Relaxed structures: WSiC2

Biaxial strain was applied to WSiC2 in the (010) plane. Positive strain is tensile. Indices refer to the conventional cell of the ordered crystal (Pmn21). The atoms and the rest of the lattice relaxed, so that the only stress is the imposed one.

WSiC2 (Pmn21), +0.75% biaxial strain in the (010) plane, relaxed in PBEsol (VASP):
{"group": "Pmn2_1", "cell": {"a": 3.107, "b": 6.59, "c": 4.523}, "sites": [["C", "2a", 0, 0.3833, 0.9995], ["C", "2a", 0, 0.8296, 0.9999], ["Si", "2a", 0, 0.6085, 0.735], ["W", "2a", 0, 0.1073, 0.7656]]}

WSiC2 (Pmn21), +1.5% biaxial strain in the (010) plane, relaxed in PBEsol (VASP):
{"group": "Pmn2_1", "cell": {"a": 3.13, "b": 6.547, "c": 4.557}, "sites": [["C", "2a", 0, 0.3831, 0.0008], ["C", "2a", 0, 0.8306, 0.0007], ["Si", "2a", 0, 0.6088, 0.7345], ["W", "2a", 0, 0.1069, 0.764]]}

WSiC2 (Pmn21), +2.25% biaxial strain in the (010) plane, relaxed in PBEsol (VASP):
{"group": "Pmn2_1", "cell": {"a": 3.153, "b": 6.503, "c": 4.591}, "sites": [["C", "2a", 0, 0.3828, 0.0019], ["C", "2a", 0, 0.8318, 0.0015], ["Si", "2a", 0, 0.6091, 0.734], ["W", "2a", 0, 0.1064, 0.7626]]}

WSiC2 (Pmn21), +2.25% biaxial strain in the (010) plane, other dimensions held, relaxed in PBEsol (VASP):
{"group": "Pmn2_1", "cell": {"a": 3.153, "b": 6.635, "c": 4.591}, "sites": [["C", "2a", 0, 0.3826, 0.0011], ["C", "2a", 0, 0.8334, 0.9991], ["Si", "2a", 0, 0.6094, 0.7368], ["W", "2a", 0, 0.1084, 0.763]]}
